Crystal record: PdNiSb (F-43m)

This crystal was built from AuNiSb (F-43m) by replacing Au by Pd.

Method
r2SCAN: meta-GGA DFT (our DFT code), gave the structure
HSE06: hybrid DFT (our DFT code), relaxed for itself

Computing times, on virtual CPUs of a shared AMD EPYC server
Method | k-points | One run
r2SCAN (our DFT code) | 10×10×10 | 26 s on 1 CPU
MS1 (VASP) | 10×10×10 | not given
MS2 (VASP) | 10×10×10 | not given
HSE06 (our DFT code) | 8×8×8 | 50 s on 2 CPUs
PBEsol+DMFT (w2dynamics) | 18×18×18 | not given
One run is the wall time to compute the 3-atom cell from scratch, at fixed geometry with those k-points, plus any analysis of its bands, orbitals and charges, which differs between methods. DMFT's k-points and times are for primitive cells, which can have fewer atoms, and one run covers its bands and all the iterations of its loop.

The properties listed below are for a state with no moment on Ni. The plasma energy is the unscreened one, from the bands' slopes on the Fermi surface, which was sampled on a fine grid of its own, and not on the k-mesh. It is not the plasmon's energy, which is shifted by transitions between bands. Among metals that have been measured, Drude fits to optical data mostly come within 10% of such values for simple and noble metals. They are up to about 40% lower for transition metals and their compounds, and lower still for strongly correlated ones. The resistivity is only the part that phonons cause in a perfect, ordered crystal, by the Boltzmann equation with harmonic phonons and no thermal expansion. In tests, half of 74 compounds measured 1.1 to 2 times r2SCAN's value, or 1.2 to 2.1 times PBEsol's, in part from their defects. A quarter measured more, carbides often several times as much, and a few about a third less than was computed. HSE06 tends to make a metal's bands too wide and its moments too large, so a GGA is often nearer to measurement.

Structure
The crystal is cubic (F-43m). Its primitive cell in JSON:
{"lattice_angstrom": [[0.0, 2.9483, 2.9483], [2.9483, 0.0, 2.9483], [2.9483, 2.9483, 0.0]], "species": ["Ni", "Sb", "Pd"], "fractional": [[0.0, 0.0, 0.0], [0.25, 0.25, 0.25], [0.75, 0.75, 0.75]]}

Properties
Method | Formation energy (eV/atom) | Volume per atom (Å³) | Resistivity from phonons at 300 K (mean over directions), in μΩ cm | Drude plasma energy (mean over directions), in eV
r2SCAN | −0.223 | 17.09 | 10.0 | 7.02
HSE06 | −0.316 | 16.89 | n/a | n/a

It has no band gap in r2SCAN, and the states at the Fermi level are mainly Ni d, Sb p and Pd d. It has none in HSE06 either. Dynamical mean-field theory (PBEsol+DMFT in w2dynamics; U = 8.5 eV and J = 0.93 eV on Ni d; U = 5.1 eV and J = 0.7 eV on Pd d; a static U of 2 eV on Sb p) describes the paramagnet at 600 K. Such results depend on U and J, and some true Mott insulators stay metals. The paramagnet is a Fermi liquid. It has a mass enhancement of 1.3 and no large unscreened d moment.

Stability
At 0 K, r2SCAN finds no imaginary vibration in a supercell of 192 atoms, though the machine-learned potential MACE-MPA-0 finds almost no stiffness against one strain.